Crystal record: CrAlGa3 (R-3m)

CrAlGa3 was modelled from CrGa4 (Im-3m) by replacing 25% of the Ga by Al in an ordered pattern.

Our DFT code relaxed the cell in r2SCAN, with our DFT code's soft PAW datasets, plane waves to 500 eV, Gaussian smearing of 0.1 eV. A copy was also relaxed with the hybrid HSE06 (our DFT code), PBEsol (our DFT code) and the machine-learned potential SevenNet-0.

Computing times, on virtual CPUs of a shared AMD EPYC server
Method | k-points | One run
r2SCAN (our DFT code) | 9×9×9 | 36 s on 1 CPU
r2SCAN (GPAW) | 9×9×9 | not given
PBEsol (our DFT code) | 9×9×9 | 27 s on 1 CPU
SCAN (GPAW) | 9×9×9 | not given
HSE06 (our DFT code) | 9×9×9 | 44 s on 6 CPUs
SevenNet-0 | n/a | under 1 s on 1 CPU
One run is the wall time to compute the 5-atom cell from scratch, at fixed geometry with those k-points, plus any analysis of its bands, orbitals and charges, which differs between methods.

The properties listed below are for a state with no moment on Cr. HSE06 tends to make a metal's bands too wide and its moments too large, so a GGA is often nearer to measurement. The density of states is a broadened average over interpolated bands, and can be 20% or more from the value at the Fermi level itself.

The crystal is trigonal (R-3m). Its primitive cell in extended XYZ format, in Å:
5
Lattice="-2.7868 2.8054 2.8054 2.8054 -2.7868 2.8054 2.8054 2.8054 -2.7868" pbc="T T T"
Cr 0 0 0
Al 1.412 1.412 1.412
Ga -1.393 1.403 1.403
Ga 1.403 1.403 -1.393
Ga 1.403 -1.393 1.403

At 0 K, r2SCAN finds no imaginary vibration at the zone centre.

Property | r2SCAN | HSE06 | PBEsol | SevenNet-0
Formation energy (eV/atom) | −0.076 | 0.049 | −0.124 | −0.134
Volume per atom (Å³) | 17.66 | 17.59 | 17.47 | 18.02
Bulk modulus (GPa) | n/a | 102 | 99 | 104
Density of states within 0.4 eV of E_F (states/eV per atom) | 0.18 | 0.10 | 0.22 | n/a
Shear modulus (GPa) | n/a | 76 | 72 | 40
Debye temperature from elasticity (K) | n/a | 473 | 461 | 348

It has no band gap in r2SCAN, and the states at the Fermi level are mainly Cr d. It has none in HSE06 either. With 12×12×12 k-points in place of 9×9×9, r2SCAN gives a density of states within 0.4 eV of E_F of 0.21 states/eV per atom.